CdIn2GeO6 (R-3)

This crystal was derived from CdIn2SnO6 (R-3; itself made from LaAlO3 by substitution) by replacing Sn by Ge.

Method
Structure relaxed by r2SCAN in our DFT code. Also run on that structure: the hybrid HSE06 (our DFT code).

Computing times, on virtual CPUs of a shared AMD EPYC server
Method | k-points | One run
r2SCAN (our DFT code) | 5×5×5 | 19 s on 1 CPU
mBJ (VASP) | 5×5×5 | not given
M06 (VASP) | 3×3×3 | not given
HSE06 (our DFT code) | 3×3×3 | 33 s on 1 CPU
One run is the wall time to compute the 10-atom cell from scratch, at fixed geometry with those k-points, plus any analysis of its bands, orbitals and charges, which differs between methods. Semilocal runs correct the energies, forces and stresses of HSE06 (our DFT code) for a coarse k-mesh, and a single run's time leaves them out.

For the thermal conductivity, force constants were fitted to randomly displaced supercells, with k-meshes of their own, for the phonons' Boltzmann equation with three-phonon, four-phonon and isotope scattering. The crystal is perfect, ordered and at its 0 K volume, and conduction and scattering by electrons are left out. With r2SCAN or PBEsol, half of about 90 measured crystals came within a fifth and nine in ten within a factor of 2, not counting the softest and most anharmonic, for which no value is given. Heat that tunnels between modes is added, by Wigner's formula. A learned potential lacks long-range dipole forces, and is typically 10 to 25% from DFT. The HSE06 k-mesh is coarse, which can put its gap about 0.05 eV off.

Properties
Property | Method and value
Band gap (eV) | r2SCAN gives 1.54, HSE06 gives 2.54
Formation energy (eV/atom) | r2SCAN gives −1.641
Volume per atom (Å³) | r2SCAN gives 12.08
Mean lattice thermal conductivity at 300 K (W/(m K)) | r2SCAN gives 6.36

In r2SCAN the gap is indirect; the valence edge is mainly O p; the conduction edge is mainly In s and O s. Local-orbital PBEsol in the program CP2K disagrees on the band gap, giving 0.83 eV. PBEsol in our DFT code disagrees on the band gap, giving 0.89 eV.

Stability
At 0 K, r2SCAN finds no imaginary vibration at the zone centre.

Structure
The crystal is trigonal (R-3). Its primitive cell in POSCAR format:
CdIn2GeO6
1.0
2.758 1.5923 4.5857
-2.758 1.5923 4.5857
0 -3.1847 4.5857
O Cd In Ge
6 1 2 1
Direct
0.8557 0.3056 0.5904
0.3056 0.5904 0.8557
0.5904 0.8557 0.3056
0.1443 0.6944 0.4096
0.4096 0.1443 0.6944
0.6944 0.4096 0.1443
0 0 0
0.2851 0.2851 0.2851
0.7149 0.7149 0.7149
0.5 0.5 0.5